Relaxed structures: SnTe

The crystal structure of SnTe was changed from rocksalt to R3m or wurtzite. The composition was held, and the atoms and the lattice relaxed within each structure's symmetry.

SnTe (Fm-3m), relaxed in MS1 (VASP):
{"group": "Fm-3m", "cell": {"a": 6.33}, "sites": [["Sn", "4a", 0, 0, 0], ["Te", "4b", 0, 0, 0.5]]}

SnTe (R3m), relaxed in MS2 (VASP):
{"group": "R3m", "cell": {"a": 4.439, "c": 10.879}, "sites": [["Sn", "3a", 0, 0, 0.991], ["Te", "3a", 0, 0, 0.4881]]}

SnTe (R3m), relaxed in MS1 (VASP):
{"group": "R3m", "cell": {"a": 4.463, "c": 11.008}, "sites": [["Sn", "3a", 0, 0, 0.9934], ["Te", "3a", 0, 0, 0.4857]]}

SnTe (P63/mmc), unstable to distortion according to a learned potential, relaxed in PBEsol (VASP):
{"group": "P6_3/mmc", "cell": {"a": 5.329, "c": 6.35}, "sites": [["Sn", "2d", "1/3", "2/3", 0.75], ["Te", "2c", "1/3", "2/3", 0.25]]}

SnTe (P63/mmc), unstable to distortion according to a learned potential, relaxed in LDA (GPAW):
{"group": "P6_3/mmc", "cell": {"a": 5.264, "c": 6.282}, "sites": [["Sn", "2d", "1/3", "2/3", 0.75], ["Te", "2c", "1/3", "2/3", 0.25]]}

SnTe (P63/mmc), unstable to distortion according to a learned potential, relaxed in MS1 (VASP):
{"group": "P6_3/mmc", "cell": {"a": 5.36, "c": 6.379}, "sites": [["Sn", "2d", "1/3", "2/3", 0.75], ["Te", "2c", "1/3", "2/3", 0.25]]}
